Relaxed structures: ZrAuIn

In ZrAuIn, one Zr atom in 12 was replaced by Hf or W. All runs used one cell of 36 atoms, in which the atoms and the lattice relaxed.

ZrAuIn (P63mc), relaxed in PBEsol:
{"group": "P6_3mc", "cell": {"a": 4.571, "c": 6.767}, "sites": [["Au", "2b", "1/3", "2/3", 0.6743], ["In", "2b", "1/3", "2/3", 0.2613], ["Zr", "2a", 0, 0, 0.4988]]}

Hf substituting for Zr in ZrAuIn (P63mc), 1 in 12, relaxed in r2SCAN:
{"group": "P31m", "cell": {"a": 7.951, "c": 13.844}, "sites": [["Au", "3c", 0, 0.3329, 0.6661], ["Au", "3c", 0, 0.334, 0.166], ["Au", "3c", 0, 0.6665, 0.4161], ["Au", "3c", 0, 0.6708, 0.9169], ["Hf", "1a", 0, 0, 0.9973], ["In", "3c", 0, 0.333, 0.368], ["In", "3c", 0, 0.3365, 0.8679], ["In", "3c", 0, 0.6665, 0.618], ["In", "3c", 0, 0.6675, 0.1181], ["Zr", "1a", 0, 0, 0.2476], ["Zr", "1a", 0, 0, 0.4988], ["Zr", "1a", 0, 0, 0.75], ["Zr", "2b", "1/3", "2/3", 0.2486], ["Zr", "2b", "1/3", "2/3", 0.4986], ["Zr", "2b", "1/3", "2/3", 0.7485], ["Zr", "2b", "1/3", "2/3", 0.9988]]}

Hf substituting for Zr in ZrAuIn (P63mc), 1 in 12, relaxed in PBEsol:
{"group": "P31m", "cell": {"a": 7.915, "c": 13.529}, "sites": [["Au", "3c", 0, 0.3331, 0.6627], ["Au", "3c", 0, 0.3336, 0.1627], ["Au", "3c", 0, 0.6665, 0.4128], ["Au", "3c", 0, 0.6704, 0.9138], ["Hf", "1a", 0, 0, 0.9994], ["In", "3c", 0, 0.3331, 0.3693], ["In", "3c", 0, 0.3363, 0.8692], ["In", "3c", 0, 0.6666, 0.6194], ["In", "3c", 0, 0.667, 0.1196], ["Zr", "1a", 0, 0, 0.2497], ["Zr", "1a", 0, 0, 0.5006], ["Zr", "1a", 0, 0, 0.7516], ["Zr", "2b", "1/3", "2/3", 0.0007], ["Zr", "2b", "1/3", "2/3", 0.2505], ["Zr", "2b", "1/3", "2/3", 0.5005], ["Zr", "2b", "1/3", "2/3", 0.7504]]}

W substituting for Zr in ZrAuIn (P63mc), 1 in 12, relaxed in r2SCAN:
{"group": "P31m", "cell": {"a": 7.984, "c": 13.51}, "sites": [["Au", "3c", 0, 0.3327, 0.6671], ["Au", "3c", 0, 0.342, 0.1597], ["Au", "3c", 0, 0.665, 0.4137], ["Au", "3c", 0, 0.671, 0.9132], ["In", "3c", 0, 0.3302, 0.3673], ["In", "3c", 0, 0.3374, 0.8743], ["In", "3c", 0, 0.6672, 0.6211], ["In", "3c", 0, 0.6779, 0.1162], ["W", "1a", 0, 0, 0.9905], ["Zr", "1a", 0, 0, 0.2387], ["Zr", "1a", 0, 0, 0.5005], ["Zr", "1a", 0, 0, 0.762], ["Zr", "2b", "1/3", "2/3", 0.0028], ["Zr", "2b", "1/3", "2/3", 0.2499], ["Zr", "2b", "1/3", "2/3", 0.4997], ["Zr", "2b", "1/3", "2/3", 0.7497]]}

W substituting for Zr in ZrAuIn (P63mc), 1 in 12, relaxed in PBEsol:
{"group": "P31m", "cell": {"a": 7.953, "c": 13.169}, "sites": [["Au", "3c", 0, 0.3328, 0.6635], ["Au", "3c", 0, 0.3401, 0.1552], ["Au", "3c", 0, 0.6654, 0.41], ["Au", "3c", 0, 0.6708, 0.9089], ["In", "3c", 0, 0.3307, 0.3685], ["In", "3c", 0, 0.3364, 0.8769], ["In", "3c", 0, 0.6672, 0.6228], ["In", "3c", 0, 0.6759, 0.1178], ["W", "1a", 0, 0, 0.9974], ["Zr", "1a", 0, 0, 0.2407], ["Zr", "1a", 0, 0, 0.502], ["Zr", "1a", 0, 0, 0.7631], ["Zr", "2b", "1/3", "2/3", 0.0042], ["Zr", "2b", "1/3", "2/3", 0.2519], ["Zr", "2b", "1/3", "2/3", 0.5017], ["Zr", "2b", "1/3", "2/3", 0.7521]]}
